Relaxed structures: RuAl

In RuAl, one Al atom in 16 was replaced by Si or Ge. All runs used one cell of 32 atoms, in which the atoms and the lattice relaxed.

Si substituting for Al in RuAl (Pm-3m), 1 in 16, relaxed in r2SCAN:
{"group": "Fm-3m", "cell": {"a": 11.907}, "sites": [["Al", "4b", 0, 0, 0.5], ["Al", "8c", 0.25, 0.25, 0.25], ["Al", "24d", 0, 0.25, 0.25], ["Al", "24e", 0, 0, 0.253], ["Ru", "32f", 0.1225, 0.1225, 0.1225], ["Ru", "32f", 0.1257, 0.1257, 0.3743], ["Si", "4a", 0, 0, 0]]}

Ge substituting for Al in RuAl (Pm-3m), 1 in 16, relaxed in r2SCAN:
{"group": "Fm-3m", "cell": {"a": 11.93}, "sites": [["Al", "4b", 0, 0, 0.5], ["Al", "8c", 0.25, 0.25, 0.25], ["Al", "24d", 0, 0.25, 0.25], ["Al", "24e", 0, 0, 0.2536], ["Ge", "4a", 0, 0, 0], ["Ru", "32f", 0.1236, 0.1236, 0.1236], ["Ru", "32f", 0.1256, 0.1256, 0.3744]]}

Ge substituting for Al in RuAl (Pm-3m), 1 in 16, relaxed in PBEsol:
{"group": "Fm-3m", "cell": {"a": 11.905}, "sites": [["Al", "4b", 0, 0, 0.5], ["Al", "8c", 0.25, 0.25, 0.25], ["Al", "24d", 0, 0.25, 0.25], ["Al", "24e", 0, 0, 0.2535], ["Ge", "4a", 0, 0, 0], ["Ru", "32f", 0.1236, 0.1236, 0.1236], ["Ru", "32f", 0.1256, 0.1256, 0.3744]]}
